Relaxed structures: NaAu2

Hydrostatic pressure was applied to NaAu2. The atoms and the lattice relaxed at each pressure.

NaAu2 (Fd-3m), at 2.5 GPa, relaxed in PBEsol (GPAW):
{"group": "Fd-3m", "origin": 2, "cell": {"a": 7.771}, "sites": [["Au", "16c", 0, 0, 0], ["Na", "8b", 0.125, 0.125, 0.625]]}

NaAu2 (Fd-3m), at 5 GPa, relaxed in PBEsol (GPAW):
{"group": "Fd-3m", "origin": 2, "cell": {"a": 7.711}, "sites": [["Au", "16c", 0, 0, 0], ["Na", "8b", 0.125, 0.125, 0.625]]}

NaAu2 (Fd-3m), at 7.5 GPa, relaxed in PBEsol (GPAW):
{"group": "Fd-3m", "origin": 2, "cell": {"a": 7.658}, "sites": [["Au", "16c", 0, 0, 0], ["Na", "8b", 0.125, 0.125, 0.625]]}

NaAu2 (Fd-3m), at 10 GPa, relaxed in PBEsol (GPAW):
{"group": "Fd-3m", "origin": 2, "cell": {"a": 7.61}, "sites": [["Au", "16c", 0, 0, 0], ["Na", "8b", 0.125, 0.125, 0.625]]}
